Relaxed structures: Y2Al3N5

One point defect at a time was put into Y2Al3N5: Al vacancy (site 1 of 2); Y vacancy. The perfect cell has 40 atoms. Its lattice was held, and the atoms relaxed.

A neutral Al vacancy (site 1 of 2) in Y2Al3N5 (R-3m), 40-atom cell, spin-polarized, relaxed in PBEsol (VASP):
{"group": "R-3m", "cell": {"a": 6.255, "c": 37.832}, "sites": [["Al", "6c", 0, 0, 0.1987], ["Al", "9e", 0, 0.5, 0], ["Al", "18h", 0.0068, 0.5034, 0.803], ["N", "3b", 0, 0, 0.5], ["N", "6c", 0, 0, 0.1068], ["N", "6c", 0, 0, 0.3038], ["N", "9d", 0, 0.5, 0.5], ["N", "18h", 0.0062, 0.5031, 0.8927], ["N", "18h", 0.025, 0.5125, 0.3028], ["Y", "6c", 0, 0, 0.4054], ["Y", "18h", 0.0044, 0.5022, 0.6014]]}

A neutral Y vacancy in Y2Al3N5 (R-3m), 40-atom cell, spin-polarized, relaxed in PBEsol (VASP):
{"group": "R3m", "cell": {"a": 6.255, "c": 37.832}, "sites": [["Al", "3a", 0, 0, 0.1957], ["Al", "3a", 0, 0, 0.8034], ["Al", "3a", 0, 0, 0.9994], ["Al", "9b", 0.003, 0.5015, 0.1972], ["Al", "9b", 0.0137, 0.5068, 0.0019], ["Al", "9b", 0.1735, 0.347, 0.1338], ["N", "3a", 0, 0, 0.1073], ["N", "3a", 0, 0, 0.3037], ["N", "3a", 0, 0, 0.5001], ["N", "3a", 0, 0, 0.6963], ["N", "3a", 0, 0, 0.8931], ["N", "9b", 0.0015, 0.5007, 0.501], ["N", "9b", 0.0067, 0.5034, 0.6943], ["N", "9b", 0.1677, 0.3355, 0.2259], ["N", "9b", 0.1678, 0.3356, 0.6363], ["N", "9b", 0.1704, 0.3408, 0.4428], ["Y", "3a", 0, 0, 0.6006], ["Y", "9b", 0, 0.5, 0.4012], ["Y", "9b", 0.1669, 0.3338, 0.9318]]}
